Computed properties of Al4NPAs2 (Pmm2)

Al4NPAs2 was built from B4NPAs2 (Pmm2; itself made from BN by substitution) by replacing B by Al.

How was it computed?
We optimised the atoms and lattice with plane-wave PBE+D3(BJ) in VASP, keeping the symmetry.

Computing times, on virtual CPUs of a shared server
Method | k-points | One run
PBE+D3(BJ) (VASP) | 10×4×6 | 2.3 min on 1 CPU
r2SCAN+rVV10 (VASP) | 10×4×6 | 3 min on 4 CPUs
HSE03 (VASP) | 5×3×3 | 3.2 min on 4 CPUs
One run is the wall time to compute the 8-atom cell from scratch, at fixed geometry with those k-points, plus any analysis of its bands, orbitals and charges, which differs between methods.

The cell's proportions changed by 41% as it relaxed. A machine-learned potential finds that this structure, once disturbed, distorts and gains at least 620 meV per atom. The density of states is a broadened average over interpolated bands, and can be 20% or more from the value at the Fermi level itself. The formation energy's elemental references include orthorhombic P.

Where are the atoms?
The crystal is orthorhombic (Pmm2). Its primitive cell in extended XYZ format, in Å:
8
Lattice="3.718 0 0 0 6.2186 0 0 0 6.901" pbc="T T T"
Al 0 3.109 0.675
Al 0 0 6.654
Al 1.859 3.109 3.284
Al 1.859 0 3.129
N 0 3.109 2.534
P 1.859 0 0.95
As 1.859 3.109 5.99
As 0 0 4.389

What does the calculation predict?
Property | PBE+D3(BJ)
Formation energy (eV/atom) | 0.075
Volume per atom (Å³) | 19.94
Density of states at E_F (states/eV per atom) | 0.20

It has no band gap in PBE+D3(BJ). The tight-binding model GFN1-xTB has no result, as its cell changes shape by over a third as it relaxes.

What is known of its stability?
In PBE+D3(BJ) it is unstable against its elements.